Magnetic moments of Ba3MnV2O9 (P63/mmc)

The starting structure is that of Ba3Ru2ZnO9 (P63/mmc), with Ru replaced by V, and Zn replaced by Mn.

Method
VASP relaxed the atoms and the lattice in PBE+U, with PBE PAW potentials (O, V_pv, Mn_pv, Ba_sv_GW), a 520 eV cutoff, Gaussian smearing of 0.05 eV, U = 3.25 eV on V d, U = 3.9 eV on Mn d and 5×5×2 k-points along the computed cell's own vectors. r2SCAN was run once at that geometry, with no U, from the same starting spins. The spins are collinear and spin–orbit coupling is left out, so no moment has an orbital part. An atom's moment is the part within a sphere round it, so the atoms' moments needn't add up to the cell's. In a test, such moments on V to Ni lay typically 0.2 to 0.4 μB from measured ordered moments. In a test, a search of spin orders like the one below ended with antiparallel spins for three in four known antiferromagnets, and with parallel ones for seven in eight ferromagnets.

Computing times, on virtual CPUs of a shared Intel Xeon server
Method | k-points | Work | Runs | Total CPU time
PBE+U (VASP) | 5×5×2 | 1 cell of 30 atoms, relaxed | 3 | 4.4 h
r2SCAN (VASP) | 5×5×2 | 1 cell of 30 atoms, fixed geometry | 1 | 94 min
A total includes any relaxation, mostly from another method's geometry, and further runs for band edges, spin states, other properties or references, whose cells and meshes can differ.

The PBE+U formation energy is against the pure elements, each relaxed by the same method but with no U on V or Mn. It includes the fitted corrections of Wang et al. (2021) that the Materials Project uses: −0.687 eV for each O, −1.700 eV for each V and −1.668 eV for each Mn. In a test on known compounds, such values lay typically 0.05 eV per atom from measured enthalpies, and over 0.18 in one case of ten. It doesn't show whether the crystal is stable against other compounds.

Results
Net spin moment of the 30-atom cell: PBE+U gives 10.00 μB, r2SCAN gives 10.00 μB
Formation energy: PBE+U gives −2.828 eV/atom
Volume: PBE+U gives 13.82 Å³ per atom

In PBE+U the state given has parallel spins, and a gap at the computed k-points. Its spins started with sizes of 3 μB on V and 5 μB on Mn. The crystal was first relaxed from a start with parallel spins, and one other pattern of signs was then tried at that geometry. The first state is the one given. The other had antiparallel spins that cancel, and lay within 1 meV per atom of Mn of it, above or below. So small a difference leaves the true order open. The relaxation kept the symmetry of the atoms and their starting spins. Any distortions of under 0.02 Å were then averaged out.

Structure
The crystal is hexagonal (P63/mmc). Its 30-atom cell in fractional coordinates:
a, b, c = 5.817, 5.817, 14.142 Å; α, β, γ = 90°, 90°, 120°
O 0.8236 0.6473 0.5884
O 0.3527 0.1764 0.5884
O 0.8236 0.1764 0.5884
O 0.1764 0.8236 0.0884
O 0.6473 0.8236 0.4116
O 0.1764 0.3527 0.0884
O 0.6473 0.8236 0.0884
O 0.8236 0.6473 0.9116
O 0.8236 0.1764 0.9116
O 0.1764 0.8236 0.4116
O 0.1764 0.3527 0.4116
O 0.3527 0.1764 0.9116
O 0.9606 0.4803 0.75
O 0.4803 0.9606 0.25
O 0.4803 0.5197 0.25
O 0.5197 0.4803 0.75
O 0.5197 0.0394 0.75
O 0.0394 0.5197 0.25
V 0.3333 0.6667 0.1518
V 0.6667 0.3333 0.6518
V 0.3333 0.6667 0.3482
V 0.6667 0.3333 0.8482
Mn 0 0 0.5
Mn 0 0 0
Ba 0.6667 0.3333 0.0998
Ba 0.3333 0.6667 0.5998
Ba 0.3333 0.6667 0.9002
Ba 0.6667 0.3333 0.4002
Ba 0 0 0.25
Ba 0 0 0.75

Spin moments in μB, in the same order of atoms:
PBE+U: 0.00 0.00 0.00 0.00 0.00 0.00 0.00 0.00 0.00 0.00 0.00 0.00 0.00 0.00 0.00 0.00 0.00 0.00 0.13 0.13 0.13 0.13 4.55 4.55 0.00 0.00 0.00 0.00 0.00 0.00
r2SCAN: 0.01 0.01 0.01 0.01 0.01 0.01 0.01 0.01 0.01 0.01 0.01 0.01 0.01 0.01 0.01 0.01 0.01 0.01 0.17 0.17 0.17 0.17 4.41 4.41 0.00 0.00 0.00 0.00 0.00 0.00